Crystal record: Ho4NiGa12 (Im-3m)

The starting structure is Materials Project mp-1106064.

VASP relaxed the atoms and the lattice in PBE, with PBE PAW potentials (Ni_pv, Ga_d, Ho_3), a 520 eV cutoff, Gaussian smearing of 0.1 eV and 5×5×5 k-points along the computed cell's own vectors. The spins are collinear and spin–orbit coupling is left out, so no moment has an orbital part. An atom's moment is the part within a sphere round it, so the atoms' moments needn't add up to the cell's.

Computing times, on virtual CPUs of a shared server
Method | k-points | Work | Runs | Total CPU time
PBE (VASP) | 5×5×5 | 1 cell of 17 atoms, relaxed | 2 | 30 min
A total includes any relaxation, mostly from another method's geometry, and further runs for band edges, spin states, other properties or references, whose cells and meshes can differ.

The 4f electrons of Ho are frozen in the core, as in Ho³⁺, so no computed moment includes theirs. By Hund's rules the free ion has 10 μB, from spin and orbit together, and a crystal's field can lower that. The PBE formation energy is against the pure elements, each relaxed by the same method, and has no fitted corrections. In a test on known compounds, such values lay typically 0.05 eV per atom from measured enthalpies, and over 0.18 in one case of ten. It doesn't show whether the crystal is stable against other compounds.

Property | Method and value
Net spin moment of the 17-atom cell, without the 4f electrons of Ho | PBE gives 0.00 μB
Formation energy | PBE gives −0.556 eV/atom
Volume | PBE gives 18.52 Å³ per atom

In PBE the state given has no atom with a moment of 0.1 μB or more, and no gap or one of under 0.1 eV. Its spins started with sizes of 1.5 μB on Ni. The crystal was relaxed from a start with parallel spins. No antiparallel start was tried, and one might keep its moments. The relaxation kept the symmetry of the atoms and their starting spins. Any distortions of under 0.02 Å were then averaged out.

The crystal is cubic (Im-3m). Its 17-atom cell in POSCAR format:
Ho4NiGa12
1.0
-4.2856 4.2856 4.2856
4.2856 -4.2856 4.2856
4.2856 4.2856 -4.2856
Ni Ga Ho
1 12 4
Direct
0 0 0
0.75 0.25 0.5
0.75 0.5 0.25
0.5 0.25 0.75
0.25 0.5 0.75
0.25 0.75 0.5
0.5 0.75 0.25
0.7133 0.7133 0
0.2867 0 0.2867
0 0.2867 0.2867
0.2867 0.2867 0
0.7133 0 0.7133
0 0.7133 0.7133
0 0 0.5
0 0.5 0
0.5 0 0
0.5 0.5 0.5

Spin moments in μB, without the 4f electrons of Ho, in the same order of atoms:
PBE: 0.00 0.00 0.00 0.00 0.00 0.00 0.00 0.00 0.00 0.00 0.00 0.00 0.00 0.00 0.00 0.00 0.00